Relaxed structures: Tc

Superlattices of Tc and Ni were built with (001) interfaces. Each has n planes of Tc and then n of Ni, and n was varied. Each stands free: its atoms and lattice relaxed, so the two kinds of layer share one in-plane lattice. The two pure crystals are given unstrained, in the same structure.

Tc (Fm-3m), relaxed in PBE (VASP):
{"group": "Fm-3m", "cell": {"a": 3.868}, "sites": [["Tc", "4a", 0, 0, 0]]}

Tc (Fm-3m), relaxed in r2SCAN (VASP):
{"group": "Fm-3m", "cell": {"a": 3.847}, "sites": [["Tc", "4a", 0, 0, 0]]}

TcNi (P4/mmm), 1 + 1 superlattice, relaxed in PBE (VASP):
{"group": "P4/mmm", "cell": {"a": 2.566, "c": 3.825}, "sites": [["Ni", "1a", 0, 0, 0], ["Tc", "1d", 0.5, 0.5, 0.5]]}

TcNi (P4/mmm), 1 + 1 superlattice, relaxed in r2SCAN (VASP):
{"group": "P4/mmm", "cell": {"a": 2.537, "c": 3.813}, "sites": [["Ni", "1a", 0, 0, 0], ["Tc", "1d", 0.5, 0.5, 0.5]]}

TcNi (P4/nmm), 2 + 2 superlattice, relaxed in PBE (VASP):
{"group": "P4/nmm", "origin": 2, "cell": {"a": 2.628, "c": 7.337}, "sites": [["Ni", "2c", 0.25, 0.25, 0.1172], ["Tc", "2c", 0.25, 0.25, 0.6404]]}

TcNi (P4/mmm), 3 + 3 superlattice, relaxed in PBE (VASP):
{"group": "P4/mmm", "cell": {"a": 2.663, "c": 10.737}, "sites": [["Ni", "1c", 0.5, 0.5, 0], ["Ni", "2g", 0, 0, 0.1514], ["Tc", "1b", 0, 0, 0.5], ["Tc", "2h", 0.5, 0.5, 0.316]]}
